Relaxed structures: Cd2In3GaO8

One point defect at a time was put into Cd2In3GaO8: Ga-on-In antisite; In interstitial. The perfect cell has 28 atoms. Its lattice was held, and the atoms relaxed.

Cd2In3GaO8 (R-3m), relaxed in PBEsol (VASP):
{"group": "R-3m", "cell": {"a": 6.457, "c": 15.473}, "sites": [["Cd", "6c", 0, 0, 0.1234], ["Ga", "3b", 0, 0, 0.5], ["In", "9e", 0, 0.5, 0], ["O", "6c", 0, 0, 0.2631], ["O", "18h", 0.0459, 0.5229, 0.2482]]}

A neutral Ga-on-In antisite in Cd2In3GaO8 (R-3m), 28-atom cell, relaxed in PBEsol (VASP):
{"group": "C2/m", "cell": {"a": 11.183, "b": 6.457, "c": 10.968, "beta": 109.87}, "sites": [["Cd", "4i", 0.0587, 0.5, 0.6817], ["Cd", "4i", 0.0633, 0, 0.1896], ["Ga", "2c", 0, 0, 0.5], ["Ga", "4i", 0.2434, 0, 0.7469], ["In", "2b", 0, 0.5, 0], ["In", "4e", 0.25, 0.25, 0], ["In", "4f", 0.25, 0.25, 0.5], ["O", "4i", 0.1227, 0, 0.4], ["O", "4i", 0.1303, 0.5, 0.8932], ["O", "4i", 0.146, 0, 0.8724], ["O", "4i", 0.1507, 0.5, 0.3724], ["O", "8j", 0.1261, 0.2083, 0.6192], ["O", "8j", 0.1398, 0.2842, 0.13]]}

A neutral In interstitial in Cd2In3GaO8 (R-3m), 28-atom cell, relaxed in PBEsol (VASP):
{"group": "C2/m", "cell": {"a": 11.183, "b": 6.457, "c": 10.968, "beta": 109.87}, "sites": [["Cd", "4f", 0.25, 0.25, 0.5], ["Cd", "4i", 0.1917, 0, 0.0726], ["Ga", "2b", 0, 0.5, 0], ["Ga", "2c", 0, 0, 0.5], ["In", "2d", 0, 0.5, 0.5], ["In", "4i", 0.2498, 0.5, 0.2392], ["In", "8j", 0.0029, 0.2465, 0.7591], ["O", "4i", 0.1017, 0.5, 0.8781], ["O", "4i", 0.105, 0, 0.3814], ["O", "4i", 0.1184, 0, 0.8617], ["O", "4i", 0.124, 0.5, 0.3606], ["O", "8j", 0.1119, 0.2853, 0.1202], ["O", "8j", 0.1125, 0.215, 0.6202]]}
